Relaxed structures: CsSrCl3

Biaxial strain was applied to CsSrCl3 in the (100) plane. Positive strain is tensile. Indices refer to the conventional cell of the ordered crystal (Cmcm). The atoms and the rest of the lattice relaxed, so that the only stress is the imposed one.

CsSrCl3 (Cmcm), -0.75% biaxial strain in the (100) plane, relaxed in PBEsol (GPAW):
{"group": "Cmcm", "cell": {"a": 4.323, "b": 14.154, "c": 10.694}, "sites": [["Cl", "4c", 0, 0.4369, 0.25], ["Cl", "8f", 0, 0.1309, 0.0473], ["Cs", "4c", 0, 0.2471, 0.75], ["Sr", "4b", 0, 0.5, 0]]}

CsSrCl3 (Cmcm), +0.75% biaxial strain in the (100) plane, relaxed in PBEsol (GPAW):
{"group": "Cmcm", "cell": {"a": 4.281, "b": 14.368, "c": 10.855}, "sites": [["Cl", "4c", 0, 0.4394, 0.25], ["Cl", "8f", 0, 0.1306, 0.0465], ["Cs", "4c", 0, 0.2455, 0.75], ["Sr", "4b", 0, 0.5, 0]]}

CsSrCl3 (Cmcm), +1.5% biaxial strain in the (100) plane, relaxed in PBEsol (GPAW):
{"group": "Cmcm", "cell": {"a": 4.262, "b": 14.475, "c": 10.936}, "sites": [["Cl", "4c", 0, 0.4404, 0.25], ["Cl", "8f", 0, 0.1304, 0.0462], ["Cs", "4c", 0, 0.2448, 0.75], ["Sr", "4b", 0, 0.5, 0]]}

CsSrCl3 (Cmcm), +1.5% biaxial strain in the (100) plane, other dimensions held, relaxed in PBEsol (GPAW):
{"group": "Cmcm", "cell": {"a": 4.3, "b": 14.475, "c": 10.936}, "sites": [["Cl", "4c", 0, 0.4398, 0.25], ["Cl", "8f", 0, 0.1296, 0.0464], ["Cs", "4c", 0, 0.2447, 0.75], ["Sr", "4b", 0, 0.5, 0]]}
